Computed properties of BaSrCoMnO5 (Pmmm)

BaSrCoMnO5 was modelled from Sr2CoMnO5 (P4/mmm; itself made from Sr2Co2O5 by substitution) by replacing 50% of the Sr by Ba in an ordered pattern.

The geometry is from PBE (VASP, 520 eV cutoff) under symmetry constraints. Single-point runs followed with LDA+U (GPAW; U = 3.3 eV on Co 3d, U = 3.9 eV on Mn 3d) and r2SCAN (Quantum ESPRESSO). Values from the machine-learned potential PET-OMat-S follow a separate relaxation.

Computing times, on virtual CPUs of a shared server
Method | k-points | One run
PBE (VASP) | 6×6×9 | not given
LDA+U (GPAW) | 6×6×9 | 5.6 min on 8 CPUs
r2SCAN (Quantum ESPRESSO) | 6×6×9 | not given
HSE06 (VASP) | 3×3×5 | not given
PET-OMat-S | n/a | under 1 s on 1 CPU
One run is the wall time to compute the 9-atom cell from scratch, at fixed geometry with those k-points, plus any analysis of its bands, orbitals and charges, which differs between methods.

The density of states is a broadened average over interpolated bands, and can be 20% or more from the value at the Fermi level itself. The formation energy's elemental references include antiferromagnetic fcc Mn. The spins were started parallel, and another order may lie lower.

The crystal is orthorhombic (Pmmm). Its primitive cell in POSCAR format:
BaSrCoMnO5
1.0
0 5.5736 0
0 0 5.4989
3.88 0 0
O Mn Co Ba Sr
5 1 1 1 1
Direct
0.7482 0.2639 0.5
0.2518 0.7361 0.5
0 0 0
0.7482 0.7361 0.5
0.2518 0.2639 0.5
0 0 0.5
0.5 0.5 0.5
0.5 0 0
0 0.5 0

Property | Method and value
Formation energy (eV/atom) | PBE gives −2.004
Spin moment per atom (μB) | PBE gives 0.65, LDA+U gives 0.67, r2SCAN gives 0.70
Volume per atom (Å³) | PBE gives 13.21, PET-OMat-S gives 13.75
Density of states within 0.4 eV of E_F (states/eV per atom) | PBE gives 0.44, LDA+U gives 0.14, r2SCAN gives 0.19

It has no band gap in PBE, and the states at the Fermi level are mainly Co d.

At 0 K, PET-OMat-S finds almost no stiffness against one strain. Its PBE energy of mixing from Sr2CoMnO5 and Ba2CoMnO5 in the P4/mmm structure is +7 meV/atom.